Relaxed structures: SrY2O4

In SrY2O4, a fraction x of the Sr atoms was replaced by Ca. Every composition used one cell of 14 atoms with 2 of these sites, and the atoms and the lattice relaxed.

SrY2O4 (Cmcm), relaxed in PBEsol (VASP):
{"group": "Cmcm", "cell": {"a": 3.344, "b": 11.086, "c": 11.02}, "sites": [["O", "4a", 0, 0, 0], ["O", "4c", 0, 0.4547, 0.75], ["O", "8f", 0, 0.2642, 0.1089], ["Sr", "4c", 0, 0.1127, 0.75], ["Y", "8f", 0, 0.3669, 0.5725]]}

SrY2O4 (Cmcm), relaxed in LDA (SIESTA):
{"group": "Cmcm", "cell": {"a": 3.319, "b": 11.028, "c": 10.875}, "sites": [["O", "4a", 0, 0, 0], ["O", "4c", 0, 0.4561, 0.75], ["O", "8f", 0, 0.2645, 0.1099], ["Sr", "4c", 0, 0.1134, 0.75], ["Y", "8f", 0, 0.3672, 0.5725]]}

SrCaY4O8 (Amm2), relaxed in PBEsol (VASP):
{"group": "Amm2", "cell": {"a": 10.921, "b": 3.313, "c": 11.006}, "sites": [["Ca", "2b", 0.5, 0, 0.1109], ["O", "2a", 0, 0, 0.5463], ["O", "2b", 0.5, 0, 0.4681], ["O", "4c", 0.1437, 0, 0.2646], ["O", "4c", 0.251, 0, 0.9981], ["O", "4c", 0.3657, 0, 0.7335], ["Sr", "2a", 0, 0, 0.8861], ["Y", "4c", 0.1801, 0, 0.6318], ["Y", "4c", 0.3267, 0, 0.3663]]}

SrCaY4O8 (Amm2), relaxed in LDA (SIESTA):
{"group": "Amm2", "cell": {"a": 10.77, "b": 3.287, "c": 10.947}, "sites": [["Ca", "2b", 0.5, 0, 0.1118], ["O", "2a", 0, 0, 0.5451], ["O", "2b", 0.5, 0, 0.4699], ["O", "4c", 0.1429, 0, 0.265], ["O", "4c", 0.251, 0, 0.9979], ["O", "4c", 0.3671, 0, 0.733], ["Sr", "2a", 0, 0, 0.8855], ["Y", "4c", 0.1803, 0, 0.6315], ["Y", "4c", 0.327, 0, 0.3665]]}

CaY2O4 (Cmcm), relaxed in LDA (SIESTA):
{"group": "Cmcm", "cell": {"a": 3.256, "b": 10.874, "c": 10.652}, "sites": [["Ca", "4c", 0, 0.1127, 0.75], ["O", "4a", 0, 0, 0], ["O", "4c", 0, 0.4692, 0.75], ["O", "8f", 0, 0.2675, 0.1147], ["Y", "8f", 0, 0.3678, 0.5744]]}
